Relaxed structures: BaCd2Sb2

One point defect at a time was put into BaCd2Sb2: Sb vacancy; Cd interstitial; H interstitial. The perfect cell has 30 atoms. Its lattice was held, and the atoms relaxed.

A neutral Sb vacancy in BaCd2Sb2 (P-3m1), 30-atom cell, relaxed in PBEsol (VASP):
{"group": "P31m", "cell": {"a": 8.264, "c": 15.951}, "sites": [["Ba", "3c", 0, 0.3361, 0.4984], ["Ba", "3c", 0, 0.3401, 0.0032], ["Cd", "1a", 0, 0, 0.2766], ["Cd", "1a", 0, 0, 0.8173], ["Cd", "2b", "1/3", "2/3", 0.3196], ["Cd", "2b", "1/3", "2/3", 0.8194], ["Cd", "3c", 0, 0.6675, 0.6852], ["Cd", "3c", 0, 0.6879, 0.1812], ["Sb", "1a", 0, 0, 0.632], ["Sb", "2b", "1/3", "2/3", 0.1366], ["Sb", "2b", "1/3", "2/3", 0.6341], ["Sb", "3c", 0, 0.668, 0.8734], ["Sb", "3c", 0, 0.6782, 0.3662]]}

A neutral Cd interstitial in BaCd2Sb2 (P-3m1), 30-atom cell, relaxed in PBEsol (VASP):
{"group": "P-31m", "cell": {"a": 8.264, "c": 15.951}, "sites": [["Ba", "2e", 0, 0, 0.251], ["Ba", "4h", "1/3", "2/3", 0.2498], ["Cd", "1a", 0, 0, 0], ["Cd", "6k", 0, 0.3332, 0.4332], ["Cd", "6k", 0, 0.3445, 0.93], ["Sb", "6k", 0, 0.3285, 0.1177], ["Sb", "6k", 0, 0.3337, 0.6193]]}

A neutral H interstitial in BaCd2Sb2 (P-3m1), 30-atom cell, relaxed in PBEsol (VASP):
{"group": "P31m", "cell": {"a": 8.264, "c": 15.951}, "sites": [["Ba", "3c", 0, 0.3231, 0.4978], ["Ba", "3c", 0, 0.3332, 0.001], ["Cd", "1a", 0, 0, 0.3202], ["Cd", "1a", 0, 0, 0.8313], ["Cd", "2b", "1/3", "2/3", 0.3153], ["Cd", "2b", "1/3", "2/3", 0.8135], ["Cd", "3c", 0, 0.6592, 0.681], ["Cd", "3c", 0, 0.666, 0.1824], ["H", "1a", 0, 0, 0.5153], ["Sb", "1a", 0, 0, 0.1316], ["Sb", "1a", 0, 0, 0.6432], ["Sb", "2b", "1/3", "2/3", 0.1288], ["Sb", "2b", "1/3", "2/3", 0.6268], ["Sb", "3c", 0, 0.6626, 0.3672], ["Sb", "3c", 0, 0.6644, 0.867]]}
